Relaxed structures: AuBr

The amount of S in strained AuBr was varied, by putting it in place of one Br atom in cells of 32 and 8 atoms. In each cell the atoms and the lattice normal to the strained plane relaxed.

S substituting for Br in AuBr (Fddd), under +2% of biaxial strain in the (110) plane, 6.25% S, spin-polarized, relaxed in PBE:
32
Lattice="7.5894 -6.7266 0.0088 0.0071 -0.0063 10.9173 -2.3467 -10.2852 -5.4543" pbc="T T T"
Au -0.539 -10.25 -4.119
S 3.561 -15.09 -2.718
Br 5.969 -12.373 -2.718
Au 0.756 -8.557 -1.472
Au 0.372 -5.335 -1.357
Au 1.269 -11.853 -1.326
Br -1.303 -8.839 -0.18
Br 2.393 -4.792 -0.101
Br 5.907 -8.638 -0.003
Br 3.247 -11.5 0.066
Au -1.17 -6.865 1.261
Au 2.468 -6.749 1.345
Au 3.184 -13.543 1.414
Au 5.868 -6.638 1.449
Br -0.028 -11.502 2.736
Br 2.415 -8.746 2.736
Br -0.967 -4.917 2.732
Br 1.647 -1.968 2.732
Au 4.093 -5.065 4.023
Au 5.15 -15.285 4.066
Au 4.391 -8.454 4.127
Au 4.713 -12.079 4.211
Br -0.419 -8.251 5.405
Br 2.103 -5.266 5.474
Br 6.343 -8.293 5.573
Br 2.769 -12.448 5.651
Au 6.046 -10.365 6.829
Au 2.313 -3.215 6.786
Au 2.801 -10.37 6.944
Br 2.847 -8.266 8.195
Br 5.462 -5.316 8.195
Au 0.336 -1.463 9.594

S substituting for Br in AuBr (Fddd), under +2% of biaxial strain in the (110) plane, 25% S, spin-polarized, relaxed in PBE:
8
Lattice="-0.7258 6.8258 -0.0255 -6.8636 -0.0993 -0.0255 3.0891 3.4447 5.3667" pbc="T T T"
Br -5.061 1.935 -0.025
Br -2.488 4.838 -0.025
Au -5.888 6.735 1.306
Au -2.444 6.883 1.376
S -1.678 1.909 2.671
Br 0.881 4.796 2.671
Au -4.237 8.473 3.914
Au -3.971 5.035 3.985
